Computed properties of Ag6SnBi (Pmm2)

This crystal was modelled from Ag6InBi (Pmm2; itself made from Ag3Sn by substitution) by replacing In by Sn.

Method
The geometry is from PBE (420 eV cutoff) under symmetry constraints. Values from the machine-learned potential PET-MAD-S 1.6 follow a separate relaxation.

Computing times, on virtual CPUs of a shared Intel Xeon (Granite Rapids) server
Method | k-points | One run
PBE | 8×7×8 | 3 min on 2 CPUs
r2SCAN | 8×7×8 | 6.3 min on 2 CPUs
PET-MAD-S 1.6 | n/a | under 1 s on 1 CPU
One run is the wall time to compute the 8-atom cell from scratch, at fixed geometry with those k-points, plus any analysis of its bands, orbitals and charges, which differs between methods.

The density of states is a broadened average over interpolated bands, and can be 20% or more from the value at the Fermi level itself.

Properties
Formation energy (eV/atom): PBE gives 0.012, PET-MAD-S 1.6 gives 0.059
Volume per atom (Å³): PBE gives 20.27, PET-MAD-S 1.6 gives 19.72
Bulk modulus (GPa): PET-MAD-S 1.6 gives 84
Density of states at E_F (states/eV per atom): PBE gives 0.26

It has no band gap in PBE.

Stability
At 0 K, PET-MAD-S 1.6 finds no imaginary vibration in a supercell of 64 atoms.

Structure
The crystal is orthorhombic, Pmm2 (No. 25), with a = 4.854 Å, b = 6.183 Å, c = 5.404 Å. Its sites are Ag 1c (1/2, 0, 0.677), 1b (0, 1/2, 0.299), 2g (0, 0.240, 0.846), 2h (1/2, 0.241, 0.162); Sn 1a (0, 0, 0.346); Bi 1d (1/2, 1/2, 0.663).